Crystal record: Co2InP (P21)

This crystal was derived from Co2InSb (P21; itself made from MnSi by substitution) by replacing Sb by P.

How was it computed?
Structure relaxed by PBEsol in the program GPAW. Also run on that structure: r2SCAN (VASP).

Computing times, on virtual CPUs of a shared Intel Xeon server
Method | k-points | One run
PBEsol (GPAW) | 7×7×7 | 96 s on 8 CPUs
r2SCAN (VASP) | 7×7×7 | not given
One run is the wall time to compute the 8-atom cell from scratch, at fixed geometry with those k-points, plus any analysis of its bands, orbitals and charges, which differs between methods.

The properties listed below are for a state with no moment on Co. The formation energy's elemental references include orthorhombic P. The density of states is a broadened average over interpolated bands, and can be 20% or more from the value at the Fermi level itself. A review of the runs doubts the density of states, as the average over energy may be far from the value at the Fermi level itself, and can even change the other way.

Where are the atoms?
The crystal is monoclinic, P21 (No. 4), with a = 4.520 Å, b = 4.514 Å, c = 5.296 Å, β = 92.2°. Its sites are Co 2a (0.883, 0.129, 0.224), 2a (0.364, 0.378, 0.411); In 2a (0.318, 0.142, 0.930); P 2a (0.191, 0.852, 0.429).

What does the calculation predict?
Property | Method and value
Formation energy (eV/atom) | PBEsol gives −0.213
Volume per atom (Å³) | PBEsol gives 13.50
Density of states at E_F (states/eV per atom) | PBEsol gives 0.43, r2SCAN gives 0.32

It has no band gap in PBEsol, and the states at the Fermi level are mainly Co d. The machine-learned potential MACE-MPA-0 has no result, as it relaxes the crystal to another structure.